Relaxed structures: In4AlAs5

Films of In4AlAs5 with (100) faces were cut to different thicknesses. Each has the bulk's composition, and bare surfaces. Indices refer to the conventional cell of the ordered crystal (I-4). On the cubic axes of the simpler crystal in which Al and In aren't told apart, (100) is of the type {310}. The in-plane lattice was held at the bulk's, and all atoms relaxed.

In4AlAs5 (I-4), relaxed in r2SCAN+rVV10:
{"group": "I-4", "cell": {"a": 9.472, "c": 5.995}, "sites": [["Al", "2c", 0, 0.5, 0.25], ["As", "2a", 0, 0, 0], ["As", "8g", 0.0941, 0.3089, 0.4843], ["In", "8g", 0.1007, 0.7962, 0.7501]]}

The (100) surface of In4AlAs5 (I-4), 4.7 Å film, relaxed in r2SCAN:
10
Lattice="6.0191 0 0 0 9.5095 0 0 0 16.8634" pbc="T T F"
As 3.585 0.948 6.571
In 1.749 3.073 6.745
In 3.769 7.235 7.424
As 5.739 1.485 7.697
Al 1.959 0 8.432
As 2.968 4.755 8.432
As 5.739 8.024 9.166
In 3.769 2.275 9.439
In 1.749 6.436 10.119
As 3.585 8.562 10.292

The (100) surface of In4AlAs5 (I-4), 4.7 Å film, relaxed in PBEsol:
10
Lattice="5.9997 0 0 0 9.4806 0 0 0 16.8634" pbc="T T F"
As 3.613 0.876 6.539
In 1.747 2.973 6.725
In 3.712 7.211 7.488
As 5.718 1.39 7.739
Al 2.022 0 8.432
As 2.894 4.74 8.432
As 5.718 8.091 9.124
In 3.712 2.27 9.376
In 1.747 6.508 10.138
As 3.613 8.605 10.325

The (100) surface of In4AlAs5 (I-4), 4.7 Å film, relaxed in r2SCAN+rVV10:
10
Lattice="5.9954 0 0 0 9.4718 0 0 0 16.8634" pbc="T T F"
As 3.572 0.944 6.575
In 1.751 3.073 6.751
In 3.739 7.227 7.425
As 5.721 1.494 7.704
Al 1.918 0 8.432
As 2.99 4.736 8.432
As 5.721 7.977 9.159
In 3.739 2.244 9.438
In 1.751 6.399 10.112
As 3.572 8.528 10.289

The (100) surface of In4AlAs5 (I-4), 9.5 Å film, relaxed in r2SCAN:
20
Lattice="6.0191 0 0 0 9.5095 0 0 0 21.6038" pbc="T T F"
In 0.311 4.013 6.615
As 3.711 9.291 6.799
As 5.726 1.242 7.391
In 4.346 7.034 7.987
As 3.037 4.715 8.094
Al 1.72 0.035 8.468
In 4.525 2.771 9.262
As 0.447 7.636 9.442
In 1.802 5.516 10.332
As 2.967 0.978 10.393
As 5.977 3.777 11.211
In 4.811 8.748 11.271
As 3.457 6.628 12.162
In 1.515 1.983 12.342
Al 4.729 4.719 13.136
As 0.027 0.04 13.51
In 1.336 7.23 13.617
As 2.716 3.512 14.213
As 0.702 4.973 14.804
In 3.321 0.742 14.989

The (100) surface of In4AlAs5 (I-4), 9.5 Å film, relaxed in PBEsol:
20
Lattice="5.9997 0 0 0 9.4806 0 0 0 21.6038" pbc="T T F"
As 3.71 9.264 6.808
In 0.292 4.146 6.937
As 5.697 1.262 7.352
In 4.324 7.027 8.031
As 3.033 4.699 8.118
Al 1.705 0.051 8.438
In 4.51 2.735 9.278
As 0.472 7.615 9.445
As 2.944 0.957 10.389
In 1.811 5.498 10.361
As 5.944 3.783 11.214
In 4.811 8.723 11.243
As 3.472 6.606 12.159
In 1.51 2.005 12.326
Al 4.705 4.689 13.165
As 0.033 0.041 13.486
In 1.325 7.194 13.573
As 2.697 3.478 14.252
In 3.292 0.594 14.667
As 0.71 4.957 14.796

The (100) surface of In4AlAs5 (I-4), 9.5 Å film, relaxed in r2SCAN+rVV10:
20
Lattice="5.9954 0 0 0 9.4718 0 0 0 21.6038" pbc="T T F"
In 0.31 4.068 6.703
As 3.7 9.258 6.8
As 5.707 1.254 7.384
In 4.326 7.004 7.992
As 3.017 4.69 8.114
Al 1.711 0.041 8.458
In 4.509 2.752 9.269
As 0.452 7.603 9.44
As 2.948 0.969 10.39
In 1.798 5.493 10.35
As 5.946 3.767 11.214
In 4.796 8.715 11.253
As 3.45 6.605 12.164
In 1.512 1.984 12.335
Al 4.708 4.695 13.145
As 0.02 0.046 13.49
In 1.328 7.204 13.612
As 2.709 3.482 14.219
As 0.702 4.95 14.804
In 3.308 0.668 14.901

The (100) surface of In4AlAs5 (I-4), 14.2 Å film, relaxed in r2SCAN:
30
Lattice="6.0191 0 0 0 9.5095 0 0 0 26.3443" pbc="T T F"
In 0.266 4.041 6.655
As 3.651 9.33 6.772
As 5.659 1.283 7.41
In 4.274 7.028 7.895
As 3.037 4.677 8.111
Al 1.642 0.057 8.427
In 4.534 2.774 9.375
As 0.366 7.625 9.354
In 1.722 5.547 10.275
As 2.903 0.951 10.354
In 4.635 8.594 11.178
As 0.007 3.831 11.33
As 3.251 6.54 12.195
In 1.574 1.979 12.36
As 0.055 0 13.172
Al 4.655 4.755 13.172
In 1.574 7.53 13.984
As 3.251 2.97 14.149
As 0.007 5.679 15.014
In 4.635 0.916 15.167
As 2.903 8.558 15.99
In 1.722 3.962 16.069
As 0.366 1.885 16.99
In 4.534 6.735 16.969
Al 1.642 9.453 17.917
As 3.037 4.832 18.234
In 4.274 2.482 18.449
As 5.659 8.226 18.935
As 3.651 0.18 19.572
In 0.266 5.469 19.69

The (100) surface of In4AlAs5 (I-4), 14.2 Å film, relaxed in PBEsol:
30
Lattice="5.9997 0 0 0 9.4806 0 0 0 26.3443" pbc="T T F"
As 3.646 9.306 6.792
In 0.229 4.143 6.956
As 5.625 1.297 7.391
In 4.251 7.022 7.947
As 3.041 4.657 8.125
Al 1.631 0.071 8.417
In 4.521 2.744 9.404
As 0.386 7.606 9.371
In 1.728 5.522 10.287
As 2.884 0.937 10.366
In 4.626 8.568 11.167
As 0.013 3.813 11.337
As 3.247 6.526 12.192
In 1.572 1.972 12.375
As 0.047 0 13.172
Al 4.643 4.74 13.172
In 1.572 7.509 13.969
As 3.247 2.955 14.152
As 0.013 5.667 15.007
In 4.626 0.912 15.177
As 2.884 8.544 15.978
In 1.728 3.959 16.057
In 4.521 6.737 16.94
As 0.386 1.874 16.973
Al 1.631 9.41 17.927
As 3.041 4.824 18.219
In 4.251 2.458 18.398
As 5.625 8.184 18.953
In 0.229 5.337 19.389
As 3.646 0.175 19.552

The (100) surface of In4AlAs5 (I-4), 14.2 Å film, relaxed in r2SCAN+rVV10:
30
Lattice="5.9954 0 0 0 9.4718 0 0 0 26.3443" pbc="T T F"
In 0.266 4.081 6.737
As 3.639 9.298 6.785
As 5.639 1.292 7.419
In 4.254 6.998 7.91
As 3.022 4.649 8.13
Al 1.635 0.063 8.433
In 4.52 2.756 9.395
As 0.368 7.594 9.364
In 1.716 5.521 10.288
As 2.885 0.946 10.366
In 4.618 8.563 11.175
As 0.007 3.813 11.339
As 3.242 6.516 12.194
In 1.568 1.97 12.373
As 0.047 0 13.172
Al 4.635 4.736 13.172
In 1.568 7.502 13.971
As 3.242 2.956 14.15
As 0.007 5.659 15.005
In 4.618 0.909 15.17
As 2.885 8.526 15.978
In 1.716 3.951 16.056
In 4.52 6.716 16.949
As 0.368 1.878 16.98
Al 1.635 9.409 17.911
As 3.022 4.823 18.214
In 4.254 2.474 18.434
As 5.639 8.179 18.926
As 3.639 0.174 19.559
In 0.266 5.391 19.607

The (100) surface of In4AlAs5 (I-4), 19.0 Å film, relaxed in r2SCAN:
40
Lattice="6.0191 0 0 0 9.5095 0 0 0 31.0847" pbc="T T F"
In 0.258 4.061 6.659
As 3.633 9.326 6.745
As 5.642 1.287 7.385
In 4.244 7.029 7.882
As 2.994 4.69 8.13
Al 1.625 0.052 8.403
In 4.506 2.775 9.348
As 0.339 7.625 9.335
As 2.897 0.935 10.326
In 1.683 5.564 10.299
In 4.637 8.587 11.182
As 5.981 3.827 11.312
As 3.209 6.575 12.218
In 1.533 1.957 12.302
Al 4.602 4.773 13.143
As 0.06 9.487 13.186
As 3.19 2.968 14.083
In 1.6 7.549 14.098
As 5.997 5.657 14.978
In 4.572 0.95 15.1
In 1.562 3.805 15.984
As 2.988 8.608 16.107
As 0.18 1.786 17.002
In 4.61 6.715 16.987
As 3.069 4.777 17.899
Al 1.593 9.492 17.942
In 4.543 2.798 18.783
As 0.199 7.689 18.866
As 2.972 0.927 19.772
In 1.627 5.677 19.902
As 5.907 3.82 20.758
In 4.693 8.7 20.785
In 1.496 1.98 21.737
As 3.348 6.639 21.75
Al 4.635 4.703 22.682
As 6.003 0.065 22.954
In 1.234 7.236 23.203
As 2.633 3.468 23.7
As 0.624 4.938 24.34
In 3.267 0.694 24.426

The (100) surface of In4AlAs5 (I-4), 19.0 Å film, relaxed in PBEsol:
40
Lattice="5.9997 0 0 0 9.4806 0 0 0 31.0847" pbc="T T F"
As 3.629 9.303 6.769
In 0.221 4.159 6.957
As 5.608 1.301 7.372
In 4.218 7.024 7.938
As 2.995 4.671 8.155
Al 1.613 0.065 8.397
In 4.493 2.745 9.382
As 0.358 7.604 9.354
As 2.88 0.918 10.343
In 1.688 5.539 10.322
In 4.629 8.558 11.178
As 5.965 3.81 11.328
As 3.202 6.562 12.225
In 1.533 1.95 12.319
Al 4.59 4.759 13.153
As 0.058 9.455 13.187
As 3.181 2.958 14.094
In 1.595 7.525 14.097
As 5.981 5.643 14.987
In 4.559 0.944 15.098
In 1.559 3.797 15.987
As 2.981 8.578 16.098
As 0.181 1.783 16.991
In 4.595 6.696 16.987
As 3.058 4.766 17.898
Al 1.59 9.462 17.932
In 4.533 2.791 18.766
As 0.202 7.659 18.86
As 2.965 0.931 19.757
In 1.629 5.662 19.907
As 5.88 3.822 20.742
In 4.688 8.682 20.763
In 1.493 1.996 21.703
As 3.357 6.617 21.73
Al 4.613 4.675 22.688
As 5.995 0.069 22.93
In 1.218 7.197 23.147
As 2.608 3.439 23.713
In 3.221 0.582 24.127
As 0.629 4.918 24.315

The (100) surface of In4AlAs5 (I-4), 19.0 Å film, relaxed in r2SCAN+rVV10:
40
Lattice="5.9954 0 0 0 9.4718 0 0 0 31.0847" pbc="T T F"
In 0.253 4.099 6.748
As 3.622 9.294 6.766
As 5.623 1.296 7.403
In 4.224 6.999 7.906
As 2.978 4.662 8.16
Al 1.619 0.057 8.417
In 4.491 2.757 9.376
As 0.342 7.593 9.353
As 2.881 0.929 10.347
In 1.678 5.538 10.323
In 4.622 8.555 11.188
As 5.956 3.81 11.332
As 3.199 6.553 12.228
In 1.527 1.948 12.321
Al 4.584 4.756 13.153
As 0.057 9.446 13.193
As 3.178 2.959 14.092
In 1.596 7.518 14.101
As 5.973 5.636 14.982
In 4.551 0.944 15.1
In 1.553 3.791 15.985
As 2.975 8.572 16.103
As 0.18 1.777 16.993
In 4.594 6.69 16.984
As 3.055 4.762 17.891
Al 1.586 9.452 17.932
In 4.524 2.788 18.764
As 0.201 7.654 18.857
As 2.958 0.925 19.753
In 1.624 5.652 19.897
As 5.878 3.807 20.737
In 4.676 8.67 20.761
In 1.493 1.979 21.709
As 3.34 6.615 21.732
Al 4.617 4.679 22.668
As 5.976 0.074 22.925
In 1.226 7.209 23.179
As 2.625 3.44 23.682
In 3.251 0.637 24.336
As 0.624 4.913 24.318
